Relaxed structures: CuGaTe2

Films of CuGaTe2 with (11-20) faces were cut to different thicknesses. Each has the bulk's composition, and bare surfaces. Indices refer to the conventional cell of the ordered crystal (P3m1). The in-plane lattice was held at the bulk's, and all atoms relaxed.

The (11-20) surface of CuGaTe2 (P3m1), 4.2 Å film, relaxed in r2SCAN (VASP):
8
Lattice="7.004 0 0 0 7.3874 0 0 0 15.1178" pbc="T T F"
Te 6.244 1.306 6.15
Te 2.545 3.678 6.522
Ga 3.924 1.55 7.077
Cu 0.155 3.317 7.365
Cu 0.155 7.01 7.752
Ga 3.924 5.243 8.041
Te 2.545 7.372 8.596
Te 6.244 4.999 8.968

The (11-20) surface of CuGaTe2 (P3m1), 4.2 Å film, relaxed in PBEsol (GPAW):
8
Lattice="6.9451 0 0 0 7.333 0 0 0 15.1178" pbc="T T F"
Te 6.214 1.297 6.145
Te 2.505 3.653 6.508
Ga 3.892 1.535 7.079
Cu 0.148 3.293 7.366
Cu 0.148 6.96 7.752
Ga 3.892 5.201 8.039
Te 2.505 7.319 8.61
Te 6.214 4.963 8.972

The (11-20) surface of CuGaTe2 (P3m1), 6.4 Å film, relaxed in r2SCAN (VASP):
12
Lattice="7.004 0 0 0 7.3874 0 0 0 17.2355" pbc="T T F"
Te 6.297 1.072 6.207
Te 2.587 3.743 6.463
Ga 3.967 1.619 6.919
Cu 0.205 3.165 7.254
Te 2.582 0.037 8.618
Cu 6.929 0.363 8.618
Ga 3.703 4.879 8.618
Te 6.281 5.072 8.618
Cu 0.205 3.165 9.982
Ga 3.967 1.619 10.317
Te 2.587 3.743 10.772
Te 6.297 1.072 11.028

The (11-20) surface of CuGaTe2 (P3m1), 6.4 Å film, relaxed in PBEsol (GPAW):
12
Lattice="6.9451 0 0 0 7.333 0 0 0 17.2355" pbc="T T F"
Te 6.265 1.03 6.211
Te 2.537 3.726 6.48
Ga 3.955 1.632 6.957
Cu 0.19 3.106 7.284
Te 2.539 0.045 8.618
Cu 6.873 0.39 8.618
Ga 3.667 4.86 8.618
Te 6.252 5.048 8.618
Cu 0.19 3.106 9.952
Ga 3.955 1.632 10.279
Te 2.537 3.726 10.755
Te 6.265 1.03 11.025

The (11-20) surface of CuGaTe2 (P3m1), 8.5 Å film, relaxed in r2SCAN (VASP):
16
Lattice="7.004 0 0 0 7.3874 0 0 0 19.3533" pbc="T T F"
Te 6.315 1.083 6.093
Te 2.589 3.715 6.55
Ga 4.04 1.607 6.96
Cu 0.184 3.134 7.243
Cu 6.955 0.174 8.426
Te 2.6 0.044 8.574
Ga 3.737 4.943 8.592
Te 6.319 4.999 8.686
Te 6.319 1.305 10.668
Ga 3.737 1.249 10.761
Te 2.6 3.738 10.779
Cu 6.955 3.868 10.928
Cu 0.184 6.828 12.11
Ga 4.04 5.301 12.393
Te 2.589 0.022 12.803
Te 6.315 4.777 13.261

The (11-20) surface of CuGaTe2 (P3m1), 8.5 Å film, relaxed in PBEsol (GPAW):
16
Lattice="6.9451 0 0 0 7.333 0 0 0 19.3533" pbc="T T F"
Te 6.288 1.045 6.069
Te 2.522 3.679 6.618
Ga 4.049 1.622 7.005
Cu 0.155 3.029 7.346
Cu 6.892 0.221 8.413
Te 2.564 0.057 8.569
Ga 3.703 4.923 8.624
Te 6.291 4.979 8.703
Te 6.291 1.313 10.65
Ga 3.703 1.257 10.729
Te 2.564 3.723 10.784
Cu 6.892 3.887 10.94
Cu 0.155 6.695 12.007
Ga 4.049 5.289 12.348
Te 2.522 0.013 12.735
Te 6.288 4.711 13.284
